Relaxed structures: K2CdCl4

In K2CdCl4, every K atom was replaced by Na or Ag. Each began in the structure of K2CdCl4, and the atoms and the lattice relaxed within its symmetry.

K2CdCl4 (C2/m), relaxed in PBEsol (VASP):
{"group": "C2/m", "cell": {"a": 12.858, "b": 4.003, "c": 8.194, "beta": 117.76}, "sites": [["Cd", "2a", 0, 0, 0], ["Cl", "4i", 0.053, 0, 0.3418], ["Cl", "4i", 0.1531, 0.5, 0.0631], ["K", "4i", 0.1543, 0.5, 0.6791]]}

K2CdCl4 (C2/m), relaxed in PBEsol+D3(BJ) (SIESTA):
{"group": "C2/m", "cell": {"a": 11.757, "b": 3.951, "c": 8.089, "beta": 115.32}, "sites": [["Cd", "2a", 0, 0, 0], ["Cl", "4i", 0.064, 0, 0.3472], ["Cl", "4i", 0.1588, 0.5, 0.0536], ["K", "4i", 0.1589, 0.5, 0.6699]]}

Na2CdCl4 (C2/m), unstable to distortion according to a learned potential, relaxed in PBEsol (VASP):
{"group": "C2/m", "cell": {"a": 13.026, "b": 3.774, "c": 7.959, "beta": 123.26}, "sites": [["Cd", "2a", 0, 0, 0], ["Cl", "4i", 0.0461, 0, 0.352], ["Cl", "4i", 0.1698, 0.5, 0.0946], ["Na", "4i", 0.1387, 0.5, 0.7007]]}

Na2CdCl4 (C2/m), unstable to distortion according to a learned potential, relaxed in r2SCAN (VASP):
{"group": "C2/m", "cell": {"a": 13.069, "b": 3.784, "c": 8.025, "beta": 123.76}, "sites": [["Cd", "2a", 0, 0, 0], ["Cl", "4i", 0.0479, 0, 0.3535], ["Cl", "4i", 0.1716, 0.5, 0.0962], ["Na", "4i", 0.1375, 0.5, 0.7016]]}

Na2CdCl4 (C2/m), unstable to distortion according to a learned potential, relaxed in PBEsol+D3(BJ) (SIESTA):
{"group": "C2/m", "cell": {"a": 12.337, "b": 3.73, "c": 7.791, "beta": 122.14}, "sites": [["Cd", "2a", 0, 0, 0], ["Cl", "4i", 0.0613, 0, 0.3659], ["Cl", "4i", 0.1707, 0.5, 0.0788], ["Na", "4i", 0.1407, 0.5, 0.6857]]}

Ag2CdCl4 (C2/m), relaxed in r2SCAN (VASP):
{"group": "C2/m", "cell": {"a": 12.147, "b": 3.99, "c": 7.275, "beta": 104.87}, "sites": [["Ag", "4i", 0.1252, 0.5, 0.5779], ["Cd", "2a", 0, 0, 0], ["Cl", "4i", 0.1233, 0.5, 0.9183], ["Cl", "4i", 0.127, 0, 0.3551]]}

Ag2CdCl4 (C2/m), held on the lattice of K2CdCl4, relaxed in PBEsol (VASP):
{"group": "C2/m", "cell": {"a": 12.858, "b": 4.003, "c": 8.194, "beta": 117.76}, "sites": [["Ag", "4i", 0.1962, 0.5, 0.853], ["Cd", "2a", 0, 0, 0], ["Cl", "4i", 0.0513, 0, 0.7403], ["Cl", "4i", 0.1585, 0.5, 0.1676]]}

Ag2CdCl4 (C2/m), held on the lattice of K2CdCl4, relaxed in r2SCAN (VASP):
{"group": "C2/m", "cell": {"a": 12.814, "b": 4.033, "c": 8.286, "beta": 117.65}, "sites": [["Ag", "4i", 0.1685, 0.5, 0.7961], ["Cd", "2a", 0, 0, 0], ["Cl", "4i", 0.0192, 0, 0.7143], ["Cl", "4i", 0.1684, 0.5, 0.1425]]}

Ag2CdCl4 (C2/m), held on the lattice of K2CdCl4, relaxed in PBEsol+D3(BJ) (SIESTA):
{"group": "C2/m", "cell": {"a": 11.756, "b": 3.951, "c": 8.09, "beta": 115.32}, "sites": [["Ag", "4i", 0.1884, 0.5, 0.8535], ["Cd", "2a", 0, 0, 0], ["Cl", "4i", 0.0332, 0, 0.7159], ["Cl", "4i", 0.1619, 0.5, 0.1785]]}
